Computed properties of Zn6SSe5 (Cm)

Zn6SSe5 was derived from Cd6SSe5 (Cm; itself made from CdSe by substitution) by replacing Cd by Zn.

Method
Structure relaxed by r2SCAN in the program VASP. Also run on that structure: the hybrid HSE06@PBE (GPAW). Relaxed separately: PBE (VASP).

Computing times, on virtual CPUs of a shared server
Method | k-points | One run
r2SCAN (VASP) | 6×4×6 | not given
r2SCAN (GPAW) | 6×4×6 | 16 min on 8 CPUs
PBE (VASP) | 6×4×6 | not given
rSCAN (VASP) | 6×4×6 | not given
HSE06@PBE (GPAW) | 3×2×3 | 5.1 min on 4 CPUs
One run is the wall time to compute the 12-atom cell from scratch, at fixed geometry with those k-points, plus any analysis of its bands, orbitals and charges, which differs between methods.

The formation energy's elemental references include the S8 molecule.

Structure
data_Zn6SSe5
_symmetry_space_group_name_H-M 'Cm'
_symmetry_Int_Tables_number 8
_cell_length_a 20.637
_cell_length_b 3.975
_cell_length_c 6.879
_cell_angle_alpha 90
_cell_angle_beta 109.46
_cell_angle_gamma 90
loop_
_atom_site_label
_atom_site_fract_x
_atom_site_fract_y
_atom_site_fract_z
S1 0.6254 0 0.6248
Se1 0.1253 0 0.1261
Se2 0.7905 0 0.1221
Se3 0.9592 0 0.6235
Se4 0.4593 0 0.1282
Se5 0.2903 0 0.6251
Zn1 0.0001 0 0.9992
Zn2 0.6645 0 0.9881
Zn3 0.8328 0 0.4983
Zn4 0.3339 0 0.0016
Zn5 0.5047 0 0.5056
Zn6 0.164 0 0.5073

Properties
Property | r2SCAN | HSE06@PBE | PBE
Band gap (eV) | 1.92 | 2.39 | 1.20
Formation energy (eV/atom) | −0.864 | n/a | −0.717
Volume per atom (Å³) | 22.17 | n/a | 23.01
Harmonic-mean electron mass (m_e) | 0.139 | n/a | 0.102
Harmonic-mean hole mass (m_e) | 0.30 | n/a | 0.24

In r2SCAN the gap is direct; the valence edge is mainly Se p; the conduction edge is mainly Zn s and Se s.

Stability
At 0 K, the machine-learned potential PET-OMAD-S+D3(BJ) finds no imaginary vibration in a supercell of 48 atoms.